KYAu2Al2 (Cm)

KYAu2Al2 was modelled from KEuAu2Al2 (Cm; itself made from SrZn2 by substitution) by replacing Eu by Y.

We optimised the atoms and lattice with plane-wave PBE, keeping the symmetry. For comparison we relaxed it with the machine-learned potential PET-OMat-S.

Computing times, on virtual CPUs of a shared Intel Xeon (Granite Rapids) server
Method | k-points | One run
PBE | 9×9×7 | 2 min on 1 CPU
PET-OMat-S | n/a | under 1 s on 1 CPU
One run is the wall time to compute the 6-atom cell from scratch, at fixed geometry with those k-points, plus any analysis of its bands, orbitals and charges, which differs between methods.

The density of states is a broadened average over interpolated bands, and can be 20% or more from the value at the Fermi level itself.

Formation energy (eV/atom): PBE gives −0.347, PET-OMat-S gives −0.357
Volume per atom (Å³): PBE gives 22.96, PET-OMat-S gives 22.97
Bulk modulus (GPa): PET-OMat-S gives 59
Density of states at E_F (states/eV per atom): PBE gives 0.54

It has no band gap in PBE. r2SCAN in a DFT program has no result, as it didn't converge within the allowed steps.

At 0 K, PET-OMat-S finds no imaginary vibration in a supercell of 48 atoms.

The crystal is monoclinic, Cm (No. 8), with a = 10.697 Å, b = 4.708 Å, c = 7.375 Å, β = 132.1°. Its sites are Al 2a (0.6663, 0, 0.742), 2a (0.3364, 0, 0.903); K 2a (0.9327, 0, 0.678); Y 2a (0.0468, 0, 0.288); Au 2a (0.3711, 0, 0.298), 2a (0.6467, 0, 0.092).